Relaxed structures: Ti6PdSn

In Ti6PdSn, one Ti atom in 24 was replaced by Zr or W. All runs used one cell of 32 atoms, in which the atoms and the lattice relaxed.

Zr substituting for Ti in Ti6PdSn (Pm-3), 1 in 24, relaxed in r2SCAN:
{"group": "Imm2", "cell": {"a": 10.292, "b": 10.315, "c": 10.297}, "sites": [["Pd", "4c", 0.2467, 0, 0.7513], ["Pd", "4c", 0.2497, 0.5, 0.7493], ["Sn", "4d", 0, 0.2472, 0.9985], ["Sn", "4d", 0, 0.2494, 0.5004], ["Ti", "2a", 0, 0, 0.1291], ["Ti", "2a", 0, 0, 0.3713], ["Ti", "2a", 0, 0, 0.6285], ["Ti", "2a", 0, 0, 0.8706], ["Ti", "2b", 0, 0.5, 0.3798], ["Ti", "2b", 0, 0.5, 0.6312], ["Ti", "2b", 0, 0.5, 0.8664], ["Ti", "8e", 0.1294, 0.2484, 0.7496], ["Ti", "8e", 0.1299, 0.2451, 0.2506], ["Ti", "8e", 0.2486, 0.1216, 0.4982], ["Ti", "8e", 0.2497, 0.3795, 0.4991], ["Zr", "2b", 0, 0.5, 0.1337]]}

Zr substituting for Ti in Ti6PdSn (Pm-3), 1 in 24, relaxed in PBEsol:
{"group": "Imm2", "cell": {"a": 10.187, "b": 10.213, "c": 10.197}, "sites": [["Pd", "4c", 0.2469, 0, 0.7513], ["Pd", "4c", 0.2497, 0.5, 0.7494], ["Sn", "4d", 0, 0.2471, 0.9984], ["Sn", "4d", 0, 0.2495, 0.5003], ["Ti", "2a", 0, 0, 0.1291], ["Ti", "2a", 0, 0, 0.3713], ["Ti", "2a", 0, 0, 0.628], ["Ti", "2a", 0, 0, 0.8707], ["Ti", "2b", 0, 0.5, 0.3798], ["Ti", "2b", 0, 0.5, 0.6307], ["Ti", "2b", 0, 0.5, 0.8664], ["Ti", "8e", 0.1292, 0.2487, 0.7496], ["Ti", "8e", 0.1297, 0.2458, 0.2506], ["Ti", "8e", 0.2487, 0.1217, 0.4984], ["Ti", "8e", 0.2497, 0.3792, 0.4994], ["Zr", "2b", 0, 0.5, 0.1329]]}

W substituting for Ti in Ti6PdSn (Pm-3), 1 in 24, relaxed in r2SCAN:
{"group": "Imm2", "cell": {"a": 10.226, "b": 10.251, "c": 10.258}, "sites": [["Pd", "4d", 0, 0.2482, 0.4978], ["Pd", "4d", 0, 0.2497, 0.9982], ["Sn", "4c", 0.2481, 0, 0.2509], ["Sn", "4c", 0.2496, 0.5, 0.2507], ["Ti", "2a", 0, 0, 0.1195], ["Ti", "2a", 0, 0, 0.3811], ["Ti", "2a", 0, 0, 0.6219], ["Ti", "2a", 0, 0, 0.8802], ["Ti", "2b", 0, 0.5, 0.1197], ["Ti", "2b", 0, 0.5, 0.3828], ["Ti", "2b", 0, 0.5, 0.8752], ["Ti", "8e", 0.1203, 0.2506, 0.2489], ["Ti", "8e", 0.1206, 0.252, 0.7479], ["Ti", "8e", 0.2449, 0.3716, 0.5028], ["Ti", "8e", 0.2492, 0.3707, 0.0001], ["W", "2b", 0, 0.5, 0.6257]]}

W substituting for Ti in Ti6PdSn (Pm-3), 1 in 24, relaxed in PBEsol:
{"group": "Imm2", "cell": {"a": 10.132, "b": 10.148, "c": 10.166}, "sites": [["Pd", "4d", 0, 0.2489, 0.4984], ["Pd", "4d", 0, 0.2495, 0.9983], ["Sn", "4c", 0.248, 0, 0.2509], ["Sn", "4c", 0.2498, 0.5, 0.2506], ["Ti", "2a", 0, 0, 0.1198], ["Ti", "2a", 0, 0, 0.3812], ["Ti", "2a", 0, 0, 0.6218], ["Ti", "2a", 0, 0, 0.88], ["Ti", "2b", 0, 0.5, 0.1196], ["Ti", "2b", 0, 0.5, 0.3817], ["Ti", "2b", 0, 0.5, 0.8754], ["Ti", "8e", 0.1204, 0.2505, 0.2488], ["Ti", "8e", 0.1207, 0.2519, 0.7485], ["Ti", "8e", 0.2456, 0.3717, 0.5024], ["Ti", "8e", 0.2496, 0.3708, 0.0001], ["W", "2b", 0, 0.5, 0.6246]]}
